Mn5Co6Ga (Cmmm)

The starting structure is a calculated one from the Alexandria database (agm006100972).

How was it computed?
The DFT code relaxed the cell in PBEsol, with the DFT code's soft PAW datasets, plane waves to 420 eV, Gaussian smearing of 0.1 eV. A copy was also relaxed with the machine-learned potential MACE-MPA-0 and r2SCAN.

Computing times, on virtual CPUs of a shared AMD EPYC server
Method | k-points | One run
PBEsol | 8×8×5 | 2.2 min on 1 CPU
r2SCAN | 8×8×5 | 74 s on 2 CPUs
HSEsol | 8×8×5 | 2.3 min on 16 CPUs
HSE06 | 8×8×5 | 2.9 min on 16 CPUs
MACE-MPA-0 | n/a | under 1 s on 1 CPU
PBEsol+DMFT (w2dynamics) | 10×6×10 | not given
One run is the wall time to compute the 12-atom cell from scratch, at fixed geometry with those k-points, plus any analysis of its bands, orbitals and charges, which differs between methods. DMFT's k-points and times are for primitive cells, which can have fewer atoms, and one run covers its bands and all the iterations of its loop.

The formation energy's elemental references include antiferromagnetic fcc Mn. The spins were started parallel, and another order may lie lower.

Where are the atoms?
The crystal is orthorhombic (Cmmm). Its primitive cell in JSON:
{"lattice_angstrom": [[1.9846, -5.9609, 0.0], [1.9846, 5.9609, 0.0], [0.0, 0.0, 5.6364]], "species": ["Mn", "Mn", "Mn", "Mn", "Mn", "Co", "Co", "Co", "Co", "Co", "Co", "Ga"], "fractional": [[0.0, 0.0, 0.0], [0.6667, 0.3333, 0.0], [0.3333, 0.6667, 0.0], [0.6647, 0.3353, 0.5], [0.3353, 0.6647, 0.5], [0.5, 0.5, 0.241], [0.5, 0.5, 0.759], [0.831, 0.169, 0.2466], [0.169, 0.831, 0.7534], [0.169, 0.831, 0.2466], [0.831, 0.169, 0.7534], [0.0, 0.0, 0.5]]}

What is known of its stability?
At 0 K, PBEsol finds no imaginary vibration at the zone centre.

What does the calculation predict?
Method | Formation energy (eV/atom) | Spin moment per atom (μB) | Volume per atom (Å³) | Bulk modulus (GPa)
PBEsol | −0.066 | 1.67 | 11.11 | 228
MACE-MPA-0 | −0.117 | n/a | 11.89 | 179
r2SCAN | −0.176 | 1.67 | 11.43 | 201

It has no band gap in PBEsol, and the states at the Fermi level are mainly Mn d and Co d. Dynamical mean-field theory (PBEsol+DMFT in w2dynamics; U = 7.3 eV and J = 0.88 eV on Co d; U = 6 eV and J = 0.76 eV on Mn d) describes the paramagnet at 600 K. Such results depend on U and J. The paramagnet is a bad metal, in which d electrons of Mn scatter too strongly to form quasiparticles, so it has no mass enhancement. It has unscreened d moments of up to 3.2 μB.